Relaxed structures: K2NaInI4

A uniaxial stress strained K2NaInI4 along [010]. Positive strain is tensile. Indices refer to the conventional cell of the ordered crystal (P2/m). On the hexagonal axes of the simpler crystal in which Na and In aren't told apart, [010] is of the type <11-20>. The atoms and the rest of the lattice relaxed, so that the only stress is the imposed one.

K2NaInI4 (P2/m), relaxed in r2SCAN (our DFT code):
{"group": "P2/m", "cell": {"a": 8.461, "b": 4.888, "c": 8.547, "beta": 109.28}, "sites": [["I", "2m", 0.2666, 0, 0.7661], ["I", "2n", 0.2598, 0.5, 0.2409], ["In", "1g", 0.5, 0, 0.5], ["K", "1a", 0, 0, 0], ["K", "1f", 0, 0.5, 0.5], ["Na", "1e", 0.5, 0.5, 0]]}

K2NaInI4 (P2/m), relaxed in mBEEF (VASP):
{"group": "P2/m", "cell": {"a": 8.522, "b": 4.942, "c": 8.622, "beta": 109.3}, "sites": [["I", "2m", 0.2667, 0, 0.7672], ["I", "2n", 0.26, 0.5, 0.2387], ["In", "1g", 0.5, 0, 0.5], ["K", "1a", 0, 0, 0], ["K", "1f", 0, 0.5, 0.5], ["Na", "1e", 0.5, 0.5, 0]]}

K2NaInI4 (P2/m), relaxed in r2SCAN+rVV10 (our DFT code):
{"group": "P2/m", "cell": {"a": 8.354, "b": 4.825, "c": 8.459, "beta": 109.23}, "sites": [["I", "2m", 0.2668, 0, 0.7666], ["I", "2n", 0.2595, 0.5, 0.2405], ["In", "1g", 0.5, 0, 0.5], ["K", "1a", 0, 0, 0], ["K", "1f", 0, 0.5, 0.5], ["Na", "1e", 0.5, 0.5, 0]]}

K2NaInI4 (P2/m), relaxed in LDA (CP2K):
{"group": "P2/m", "cell": {"a": 8.197, "b": 4.723, "c": 8.247, "beta": 109.29}, "sites": [["I", "2m", 0.2655, 0, 0.7649], ["I", "2n", 0.2588, 0.5, 0.2424], ["In", "1g", 0.5, 0, 0.5], ["K", "1a", 0, 0, 0], ["K", "1f", 0, 0.5, 0.5], ["Na", "1e", 0.5, 0.5, 0]]}

K2NaInI4 (P2/m), -0.75% uniaxial strain along [010], relaxed in r2SCAN (our DFT code):
{"group": "P2/m", "cell": {"a": 8.477, "b": 4.852, "c": 8.562, "beta": 109.05}, "sites": [["I", "2m", 0.2668, 0, 0.7664], ["I", "2n", 0.2595, 0.5, 0.2411], ["In", "1g", 0.5, 0, 0.5], ["K", "1a", 0, 0, 0], ["K", "1f", 0, 0.5, 0.5], ["Na", "1e", 0.5, 0.5, 0]]}

K2NaInI4 (P2/m), -0.75% uniaxial strain along [010], relaxed in PBEsol (our DFT code):
{"group": "P2/m", "cell": {"a": 8.36, "b": 4.783, "c": 8.43, "beta": 109.06}, "sites": [["I", "2m", 0.2683, 0, 0.7656], ["I", "2n", 0.2617, 0.5, 0.2434], ["In", "1g", 0.5, 0, 0.5], ["K", "1a", 0, 0, 0], ["K", "1f", 0, 0.5, 0.5], ["Na", "1e", 0.5, 0.5, 0]]}

K2NaInI4 (P2/m), -0.75% uniaxial strain along [010], relaxed in mBEEF (VASP):
{"group": "P2/m", "cell": {"a": 8.54, "b": 4.905, "c": 8.639, "beta": 109.1}, "sites": [["I", "2m", 0.267, 0, 0.7676], ["I", "2n", 0.2596, 0.5, 0.2392], ["In", "1g", 0.5, 0, 0.5], ["K", "1a", 0, 0, 0], ["K", "1f", 0, 0.5, 0.5], ["Na", "1e", 0.5, 0.5, 0]]}

K2NaInI4 (P2/m), -0.75% uniaxial strain along [010], relaxed in r2SCAN+rVV10 (our DFT code):
{"group": "P2/m", "cell": {"a": 8.371, "b": 4.789, "c": 8.475, "beta": 108.97}, "sites": [["I", "2m", 0.267, 0, 0.7668], ["I", "2n", 0.2592, 0.5, 0.2407], ["In", "1g", 0.5, 0, 0.5], ["K", "1a", 0, 0, 0], ["K", "1f", 0, 0.5, 0.5], ["Na", "1e", 0.5, 0.5, 0]]}

K2NaInI4 (P2/m), -0.75% uniaxial strain along [010], relaxed in LDA (CP2K):
{"group": "P2/m", "cell": {"a": 8.213, "b": 4.688, "c": 8.262, "beta": 109.02}, "sites": [["I", "2m", 0.2657, 0, 0.7651], ["I", "2n", 0.2586, 0.5, 0.2425], ["In", "1g", 0.5, 0, 0.5], ["K", "1a", 0, 0, 0], ["K", "1f", 0, 0.5, 0.5], ["Na", "1e", 0.5, 0.5, 0]]}

K2NaInI4 (P2/m), +0.75% uniaxial strain along [010], relaxed in r2SCAN (our DFT code):
{"group": "P2/m", "cell": {"a": 8.445, "b": 4.925, "c": 8.531, "beta": 109.51}, "sites": [["I", "2m", 0.2663, 0, 0.7658], ["I", "2n", 0.2601, 0.5, 0.2407], ["In", "1g", 0.5, 0, 0.5], ["K", "1a", 0, 0, 0], ["K", "1f", 0, 0.5, 0.5], ["Na", "1e", 0.5, 0.5, 0]]}

K2NaInI4 (P2/m), +0.75% uniaxial strain along [010], relaxed in PBEsol (our DFT code):
{"group": "P2/m", "cell": {"a": 8.329, "b": 4.856, "c": 8.399, "beta": 109.56}, "sites": [["I", "2m", 0.2679, 0, 0.7652], ["I", "2n", 0.2623, 0.5, 0.2431], ["In", "1g", 0.5, 0, 0.5], ["K", "1a", 0, 0, 0], ["K", "1f", 0, 0.5, 0.5], ["Na", "1e", 0.5, 0.5, 0]]}

K2NaInI4 (P2/m), +0.75% uniaxial strain along [010], relaxed in mBEEF (VASP):
{"group": "P2/m", "cell": {"a": 8.506, "b": 4.979, "c": 8.6, "beta": 109.5}, "sites": [["I", "2m", 0.2661, 0, 0.7666], ["I", "2n", 0.2605, 0.5, 0.2382], ["In", "1g", 0.5, 0, 0.5], ["K", "1a", 0, 0, 0], ["K", "1f", 0, 0.5, 0.5], ["Na", "1e", 0.5, 0.5, 0]]}

K2NaInI4 (P2/m), +0.75% uniaxial strain along [010], relaxed in r2SCAN+rVV10 (our DFT code):
{"group": "P2/m", "cell": {"a": 8.338, "b": 4.861, "c": 8.444, "beta": 109.49}, "sites": [["I", "2m", 0.2665, 0, 0.7663], ["I", "2n", 0.2598, 0.5, 0.2404], ["In", "1g", 0.5, 0, 0.5], ["K", "1a", 0, 0, 0], ["K", "1f", 0, 0.5, 0.5], ["Na", "1e", 0.5, 0.5, 0]]}

K2NaInI4 (P2/m), +0.75% uniaxial strain along [010], relaxed in LDA (CP2K):
{"group": "P2/m", "cell": {"a": 8.181, "b": 4.758, "c": 8.231, "beta": 109.55}, "sites": [["I", "2m", 0.2653, 0, 0.7646], ["I", "2n", 0.2591, 0.5, 0.2422], ["In", "1g", 0.5, 0, 0.5], ["K", "1a", 0, 0, 0], ["K", "1f", 0, 0.5, 0.5], ["Na", "1e", 0.5, 0.5, 0]]}

K2NaInI4 (P2/m), +1.5% uniaxial strain along [010], relaxed in r2SCAN (our DFT code):
{"group": "P2/m", "cell": {"a": 8.429, "b": 4.962, "c": 8.515, "beta": 109.73}, "sites": [["I", "2m", 0.266, 0, 0.7655], ["I", "2n", 0.2604, 0.5, 0.2405], ["In", "1g", 0.5, 0, 0.5], ["K", "1a", 0, 0, 0], ["K", "1f", 0, 0.5, 0.5], ["Na", "1e", 0.5, 0.5, 0]]}

K2NaInI4 (P2/m), +1.5% uniaxial strain along [010], relaxed in PBEsol (our DFT code):
{"group": "P2/m", "cell": {"a": 8.313, "b": 4.892, "c": 8.383, "beta": 109.81}, "sites": [["I", "2m", 0.2677, 0, 0.7649], ["I", "2n", 0.2626, 0.5, 0.243], ["In", "1g", 0.5, 0, 0.5], ["K", "1a", 0, 0, 0], ["K", "1f", 0, 0.5, 0.5], ["Na", "1e", 0.5, 0.5, 0]]}

K2NaInI4 (P2/m), +1.5% uniaxial strain along [010], relaxed in mBEEF (VASP):
{"group": "P2/m", "cell": {"a": 8.487, "b": 5.016, "c": 8.584, "beta": 109.66}, "sites": [["I", "2m", 0.2657, 0, 0.7661], ["I", "2n", 0.2609, 0.5, 0.2377], ["In", "1g", 0.5, 0, 0.5], ["K", "1a", 0, 0, 0], ["K", "1f", 0, 0.5, 0.5], ["Na", "1e", 0.5, 0.5, 0]]}

K2NaInI4 (P2/m), +1.5% uniaxial strain along [010], relaxed in r2SCAN+rVV10 (our DFT code):
{"group": "P2/m", "cell": {"a": 8.321, "b": 4.897, "c": 8.428, "beta": 109.74}, "sites": [["I", "2m", 0.2663, 0, 0.7661], ["I", "2n", 0.2601, 0.5, 0.2402], ["In", "1g", 0.5, 0, 0.5], ["K", "1a", 0, 0, 0], ["K", "1f", 0, 0.5, 0.5], ["Na", "1e", 0.5, 0.5, 0]]}

K2NaInI4 (P2/m), +1.5% uniaxial strain along [010], relaxed in LDA (CP2K):
{"group": "P2/m", "cell": {"a": 8.165, "b": 4.794, "c": 8.215, "beta": 109.81}, "sites": [["I", "2m", 0.2651, 0, 0.7644], ["I", "2n", 0.2593, 0.5, 0.2421], ["In", "1g", 0.5, 0, 0.5], ["K", "1a", 0, 0, 0], ["K", "1f", 0, 0.5, 0.5], ["Na", "1e", 0.5, 0.5, 0]]}

K2NaInI4 (P2/m), +1.5% uniaxial strain along [010], other dimensions held, relaxed in r2SCAN (our DFT code):
{"group": "P2/m", "cell": {"a": 8.461, "b": 4.962, "c": 8.548, "beta": 109.28}, "sites": [["I", "2m", 0.266, 0, 0.7654], ["I", "2n", 0.2604, 0.5, 0.2407], ["In", "1g", 0.5, 0, 0.5], ["K", "1a", 0, 0, 0], ["K", "1f", 0, 0.5, 0.5], ["Na", "1e", 0.5, 0.5, 0]]}

K2NaInI4 (P2/m), +1.5% uniaxial strain along [010], other dimensions held, relaxed in PBEsol (our DFT code):
{"group": "P2/m", "cell": {"a": 8.345, "b": 4.892, "c": 8.415, "beta": 109.31}, "sites": [["I", "2m", 0.2676, 0, 0.7649], ["I", "2n", 0.2627, 0.5, 0.2433], ["In", "1g", 0.5, 0, 0.5], ["K", "1a", 0, 0, 0], ["K", "1f", 0, 0.5, 0.5], ["Na", "1e", 0.5, 0.5, 0]]}

K2NaInI4 (P2/m), +1.5% uniaxial strain along [010], other dimensions held, relaxed in mBEEF (VASP):
{"group": "P2/m", "cell": {"a": 8.522, "b": 5.016, "c": 8.623, "beta": 109.29}, "sites": [["I", "2m", 0.2658, 0, 0.7662], ["I", "2n", 0.2606, 0.5, 0.2378], ["In", "1g", 0.5, 0, 0.5], ["K", "1a", 0, 0, 0], ["K", "1f", 0, 0.5, 0.5], ["Na", "1e", 0.5, 0.5, 0]]}

K2NaInI4 (P2/m), +1.5% uniaxial strain along [010], other dimensions held, relaxed in r2SCAN+rVV10 (our DFT code):
{"group": "P2/m", "cell": {"a": 8.354, "b": 4.897, "c": 8.459, "beta": 109.22}, "sites": [["I", "2m", 0.2663, 0, 0.766], ["I", "2n", 0.2601, 0.5, 0.2404], ["In", "1g", 0.5, 0, 0.5], ["K", "1a", 0, 0, 0], ["K", "1f", 0, 0.5, 0.5], ["Na", "1e", 0.5, 0.5, 0]]}

K2NaInI4 (P2/m), +1.5% uniaxial strain along [010], other dimensions held, relaxed in LDA (CP2K):
{"group": "P2/m", "cell": {"a": 8.197, "b": 4.794, "c": 8.247, "beta": 109.29}, "sites": [["I", "2m", 0.265, 0, 0.7643], ["I", "2n", 0.2595, 0.5, 0.2424], ["In", "1g", 0.5, 0, 0.5], ["K", "1a", 0, 0, 0], ["K", "1f", 0, 0.5, 0.5], ["Na", "1e", 0.5, 0.5, 0]]}
